Relaxed structures: TbIrSi3

In TbIrSi3, one Si atom in 15 (5-fold site) was replaced by Al, Ga or Bi. All runs used one cell of 25 atoms, in which the atoms and the lattice relaxed.

TbIrSi3 (I4mm), spin-polarized, relaxed in r2SCAN:
{"group": "I4mm", "cell": {"a": 4.175, "c": 9.791}, "sites": [["Ir", "2a", 0, 0, 0.6548], ["Si", "2a", 0, 0, 0.4171], ["Si", "4b", 0, 0.5, 0.2664], ["Tb", "2a", 0, 0, 0.9986]]}

Al substituting for Si (5-fold site) in TbIrSi3 (I4mm), 1 in 15, spin-polarized, relaxed in PBEsol:
{"group": "I4", "cell": {"a": 9.296, "c": 9.78}, "sites": [["Al", "2a", 0, 0, 0.8139], ["Ir", "2a", 0, 0, 0.0586], ["Ir", "8c", 0.1004, 0.698, 0.5536], ["Si", "4b", 0, 0.5, 0.1671], ["Si", "8c", 0.0995, 0.7003, 0.3173], ["Si", "8c", 0.0998, 0.2001, 0.167], ["Si", "8c", 0.1041, 0.2077, 0.6642], ["Tb", "2a", 0, 0, 0.4027], ["Tb", "8c", 0.1011, 0.6984, 0.8996]]}

Al substituting for Si (5-fold site) in TbIrSi3 (I4mm), 1 in 15, spin-polarized, relaxed in r2SCAN:
{"group": "I4", "cell": {"a": 9.353, "c": 9.825}, "sites": [["Al", "2a", 0, 0, 0.8148], ["Ir", "2a", 0, 0, 0.0597], ["Ir", "8c", 0.1003, 0.6979, 0.554], ["Si", "4b", 0, 0.5, 0.1665], ["Si", "8c", 0.0993, 0.7, 0.3175], ["Si", "8c", 0.1002, 0.2001, 0.1668], ["Si", "8c", 0.1039, 0.207, 0.6642], ["Tb", "2a", 0, 0, 0.4026], ["Tb", "8c", 0.1008, 0.6992, 0.899]]}

Ga substituting for Si (5-fold site) in TbIrSi3 (I4mm), 1 in 15, spin-polarized, relaxed in PBEsol:
{"group": "I4", "cell": {"a": 9.285, "c": 9.793}, "sites": [["Ga", "2a", 0, 0, 0.8141], ["Ir", "2a", 0, 0, 0.0603], ["Ir", "8c", 0.1006, 0.6986, 0.5536], ["Si", "4b", 0, 0.5, 0.1666], ["Si", "8c", 0.0996, 0.2004, 0.1676], ["Si", "8c", 0.1002, 0.6996, 0.3173], ["Si", "8c", 0.1033, 0.2067, 0.6639], ["Tb", "2a", 0, 0, 0.4012], ["Tb", "8c", 0.1006, 0.6994, 0.8994]]}

Ga substituting for Si (5-fold site) in TbIrSi3 (I4mm), 1 in 15, spin-polarized, relaxed in r2SCAN:
{"group": "I4", "cell": {"a": 9.343, "c": 9.838}, "sites": [["Ga", "2a", 0, 0, 0.815], ["Ir", "2a", 0, 0, 0.0615], ["Ir", "8c", 0.1006, 0.6985, 0.5541], ["Si", "4b", 0, 0.5, 0.1661], ["Si", "8c", 0.1, 0.2003, 0.1674], ["Si", "8c", 0.1, 0.6993, 0.3176], ["Si", "8c", 0.1033, 0.2066, 0.6637], ["Tb", "2a", 0, 0, 0.4008], ["Tb", "8c", 0.1004, 0.7, 0.8986]]}

Bi substituting for Si (5-fold site) in TbIrSi3 (I4mm), 1 in 15, spin-polarized, relaxed in PBEsol:
{"group": "I4", "cell": {"a": 9.416, "c": 9.837}, "sites": [["Bi", "2a", 0, 0, 0.806], ["Ir", "2a", 0, 0, 0.0711], ["Ir", "8c", 0.1021, 0.6969, 0.5562], ["Si", "4b", 0, 0.5, 0.1676], ["Si", "8c", 0.0965, 0.2019, 0.1716], ["Si", "8c", 0.1006, 0.7019, 0.3206], ["Si", "8c", 0.1141, 0.2292, 0.6543], ["Tb", "2a", 0, 0, 0.4045], ["Tb", "8c", 0.1005, 0.6916, 0.8971]]}
